Relaxed structures: B12GeC2

A uniaxial stress strained B12GeC2 along [001]. Positive strain is tensile. Indices refer to the conventional cell of the ordered crystal (Cm). The atoms and the rest of the lattice relaxed, so that the only stress is the imposed one.

B12GeC2 (Cm), -2.4% uniaxial strain along [001], relaxed in PBEsol (GPAW):
{"group": "Cm", "cell": {"a": 8.895, "b": 5.721, "c": 5.443, "beta": 120.93}, "sites": [["B", "2a", 0.004, 0.5, 0.2216], ["B", "2a", 0.0083, 0, 0.004], ["B", "2a", 0.2103, 0.5, 0.8136], ["B", "2a", 0.2994, 0, 0.1903], ["B", "4b", 0.0676, 0.2335, 0.6881], ["B", "4b", 0.1689, 0.3394, 0.5031], ["B", "4b", 0.3227, 0.1738, 0.4799], ["B", "4b", 0.4395, 0.2603, 0.3126], ["C", "2a", 0.1186, 0, 0.8771], ["C", "2a", 0.3941, 0.5, 0.123], ["Ge", "2a", 0.489, 0, 0.8572]]}

B12GeC2 (Cm), -1.2% uniaxial strain along [001], relaxed in PBEsol (GPAW):
{"group": "Cm", "cell": {"a": 8.895, "b": 5.71, "c": 5.51, "beta": 121.34}, "sites": [["B", "2a", 0.0039, 0.5, 0.2214], ["B", "2a", 0.0082, 0, 0.0043], ["B", "2a", 0.2109, 0.5, 0.8131], ["B", "2a", 0.2986, 0, 0.1903], ["B", "4b", 0.0675, 0.2336, 0.6873], ["B", "4b", 0.1693, 0.3391, 0.5042], ["B", "4b", 0.3228, 0.1735, 0.4792], ["B", "4b", 0.4394, 0.2606, 0.313], ["C", "2a", 0.1171, 0, 0.8762], ["C", "2a", 0.395, 0.5, 0.1238], ["Ge", "2a", 0.4894, 0, 0.8573]]}

B12GeC2 (Cm), +1.2% uniaxial strain along [001], relaxed in PBEsol (GPAW):
{"group": "Cm", "cell": {"a": 8.904, "b": 5.689, "c": 5.644, "beta": 122.13}, "sites": [["B", "2a", 0.0038, 0.5, 0.2217], ["B", "2a", 0.0081, 0, 0.0045], ["B", "2a", 0.2119, 0.5, 0.8121], ["B", "2a", 0.2972, 0, 0.1904], ["B", "4b", 0.0674, 0.2334, 0.6859], ["B", "4b", 0.17, 0.3384, 0.5064], ["B", "4b", 0.323, 0.1733, 0.4779], ["B", "4b", 0.4391, 0.2613, 0.3138], ["C", "2a", 0.1146, 0, 0.875], ["C", "2a", 0.3968, 0.5, 0.1249], ["Ge", "2a", 0.49, 0, 0.8571]]}

B12GeC2 (Cm), +2.4% uniaxial strain along [001], relaxed in PBEsol (GPAW):
{"group": "Cm", "cell": {"a": 8.911, "b": 5.678, "c": 5.711, "beta": 122.51}, "sites": [["B", "2a", 0.0037, 0.5, 0.2222], ["B", "2a", 0.0079, 0, 0.0046], ["B", "2a", 0.2123, 0.5, 0.8116], ["B", "2a", 0.2965, 0, 0.1906], ["B", "4b", 0.0673, 0.2333, 0.6853], ["B", "4b", 0.1704, 0.338, 0.5074], ["B", "4b", 0.3231, 0.1733, 0.4773], ["B", "4b", 0.439, 0.2617, 0.3142], ["C", "2a", 0.1134, 0, 0.8747], ["C", "2a", 0.3976, 0.5, 0.1253], ["Ge", "2a", 0.4902, 0, 0.8567]]}

B12GeC2 (Cm), +2.4% uniaxial strain along [001], other dimensions held, relaxed in PBEsol (GPAW):
{"group": "Cm", "cell": {"a": 8.958, "b": 5.7, "c": 5.711, "beta": 122.35}, "sites": [["B", "2a", 0.0036, 0.5, 0.2221], ["B", "2a", 0.0078, 0, 0.0044], ["B", "2a", 0.2119, 0.5, 0.8116], ["B", "2a", 0.2971, 0, 0.1908], ["B", "4b", 0.0672, 0.2331, 0.6856], ["B", "4b", 0.17, 0.338, 0.5068], ["B", "4b", 0.3233, 0.1736, 0.4777], ["B", "4b", 0.4392, 0.2616, 0.3141], ["C", "2a", 0.1138, 0, 0.8756], ["C", "2a", 0.3974, 0.5, 0.1245], ["Ge", "2a", 0.4903, 0, 0.8565]]}
